Relaxed structures: In4P3Sb

In In4P3Sb, every Sb atom was replaced by As or Bi. Each began in the structure of In4P3Sb, and the atoms and the lattice relaxed within its symmetry.

In4P3Sb (P-43m), relaxed in MS2 (VASP):
{"group": "P-43m", "cell": {"a": 6.056}, "sites": [["In", "4e", 0.2608, 0.2608, 0.2608], ["P", "3c", 0, 0.5, 0.5], ["Sb", "1a", 0, 0, 0]]}

In4P3As (P-43m), relaxed in PBEsol (VASP):
{"group": "P-43m", "cell": {"a": 5.931}, "sites": [["As", "1a", 0, 0, 0], ["In", "4e", 0.2541, 0.2541, 0.2541], ["P", "3c", 0, 0.5, 0.5]]}

In4P3As (P-43m), relaxed in MS2 (VASP):
{"group": "P-43m", "cell": {"a": 5.951}, "sites": [["As", "1a", 0, 0, 0], ["In", "4e", 0.2535, 0.2535, 0.2535], ["P", "3c", 0, 0.5, 0.5]]}

In4P3Bi (P-43m), relaxed in PBEsol (VASP):
{"group": "P-43m", "cell": {"a": 6.087}, "sites": [["Bi", "1a", 0, 0, 0], ["In", "4e", 0.2649, 0.2649, 0.2649], ["P", "3c", 0, 0.5, 0.5]]}

In4P3Bi (P-43m), relaxed in MS2 (VASP):
{"group": "P-43m", "cell": {"a": 6.102}, "sites": [["Bi", "1a", 0, 0, 0], ["In", "4e", 0.2642, 0.2642, 0.2642], ["P", "3c", 0, 0.5, 0.5]]}

In4P3As (P-43m), held on the lattice of In4P3Sb, relaxed in PBEsol (VASP):
{"group": "P-43m", "cell": {"a": 6.04}, "sites": [["As", "1a", 0, 0, 0], ["In", "4e", 0.254, 0.254, 0.254], ["P", "3c", 0, 0.5, 0.5]]}

In4P3As (P-43m), held on the lattice of In4P3Sb, relaxed in LDA (ABINIT):
{"group": "P-43m", "cell": {"a": 5.98}, "sites": [["As", "1a", 0, 0, 0], ["In", "4e", 0.2539, 0.2539, 0.2539], ["P", "3c", 0, 0.5, 0.5]]}

In4P3As (P-43m), held on the lattice of In4P3Sb, relaxed in MS2 (VASP):
{"group": "P-43m", "cell": {"a": 6.056}, "sites": [["As", "1a", 0, 0, 0], ["In", "4e", 0.2541, 0.2541, 0.2541], ["P", "3c", 0, 0.5, 0.5]]}
